Computed properties of Nb2VCr21 (C2/m)

Nb2VCr21 was modelled from VW7 (P4/mmm) by replacing W by Cr, then replacing 66.7% of the V by Nb in an ordered pattern.

Our DFT code relaxed the cell in r2SCAN, with our DFT code's soft PAW datasets, plane waves to 500 eV, Gaussian smearing of 0.1 eV. A copy was also relaxed with the hybrid HSE06 (our DFT code) and PBEsol (our DFT code).

Computing times, on virtual CPUs of a shared AMD EPYC server
Method | k-points | One run
r2SCAN (our DFT code) | 6×6×4 | 2.3 min on 2 CPUs
r2SCAN (VASP) | 6×6×4 | not given
PBEsol (our DFT code) | 6×6×4 | 2 min on 2 CPUs
r2SCAN (our DFT code, second run) | 6×6×4 | 79 s on 6 CPUs
HSEsol (our DFT code) | 6×6×4 | 1.7 min on 16 CPUs
HSE06 (our DFT code) | 6×6×4 | 85 s on 16 CPUs
One run is the wall time to compute the 24-atom cell from scratch, at fixed geometry with those k-points, plus any analysis of its bands, orbitals and charges, which differs between methods.

The properties listed below are for a state with no moment on Cr. HSE06 tends to make a metal's bands too wide and its moments too large, so a GGA is often nearer to measurement. The density of states is a broadened average over interpolated bands, and can be 20% or more from the value at the Fermi level itself. A review of the runs doubts the formation energy from r2SCAN (our DFT code), r2SCAN (our DFT code, second run) and HSE06 (our DFT code), as the reference from which the result counts may be unsound.

data_Nb2VCr21
_symmetry_space_group_name_H-M 'C2/m'
_symmetry_Int_Tables_number 12
_cell_length_a 12.893
_cell_length_b 5.756
_cell_length_c 8.154
_cell_angle_alpha 90
_cell_angle_beta 108.59
_cell_angle_gamma 90
loop_
_atom_site_label
_atom_site_fract_x
_atom_site_fract_y
_atom_site_fract_z
Nb1 0.1677 0 0.3334
V1 0 0.5 0
Cr1 0 0 0.5
Cr2 0.3355 0 0.1647
Cr3 0 0 0
Cr4 0.6644 0 0.3284
Cr5 0.8333 0 0.1656
Cr6 0 0.5 0.5
Cr7 0.4975 0.2469 0.2485
Cr8 0.1674 0.2533 0.0786
Cr9 0.1624 0.2495 0.5871

Property | Method and value
Formation energy (eV/atom) | r2SCAN gives 0.265, HSE06 gives 0.941, PBEsol gives 0.034
Volume per atom (Å³) | r2SCAN gives 11.95, HSE06 gives 11.73, PBEsol gives 11.75
Bulk modulus (GPa) | PBEsol gives 263
Density of states within 0.4 eV of E_F (states/eV per atom) | r2SCAN gives 0.59, HSE06 gives 0.41, PBEsol gives 0.67
Shear modulus (GPa) | PBEsol gives 116

It has no band gap in r2SCAN, and the states at the Fermi level are mainly Cr d. It has none in HSEsol or HSE06 either.

At 0 K, PBEsol finds no imaginary vibration at the zone centre. In r2SCAN it is unstable against its elements.